Relaxed structures: Fe3Ni2

In Fe3Ni2, every Ni atom was replaced by Co, Cu or Pt. Each began in the structure of Fe3Ni2, and the atoms and the lattice relaxed within its symmetry.

Fe3Ni2 (P-3m1), spin-polarized, relaxed in PBEsol (VASP):
{"group": "P-3m1", "cell": {"a": 3.855, "c": 4.772}, "sites": [["Fe", "1a", 0, 0, 0], ["Fe", "2d", "1/3", "2/3", 0.6311], ["Ni", "2d", "1/3", "2/3", 0.1396]]}

Fe3Co2 (P-3m1), spin-polarized, relaxed in PBEsol (VASP):
{"group": "P-3m1", "cell": {"a": 3.858, "c": 4.749}, "sites": [["Co", "2d", "1/3", "2/3", 0.1564], ["Fe", "1a", 0, 0, 0], ["Fe", "2d", "1/3", "2/3", 0.6442]]}

Fe3Pt2 (P-3m1), held on the lattice of Fe3Ni2, spin-polarized, relaxed in PBEsol (VASP):
{"group": "P-3m1", "cell": {"a": 3.855, "c": 4.772}, "sites": [["Fe", "1a", 0, 0, 0], ["Fe", "2d", "1/3", "2/3", 0.6353], ["Pt", "2d", "1/3", "2/3", 0.1593]]}
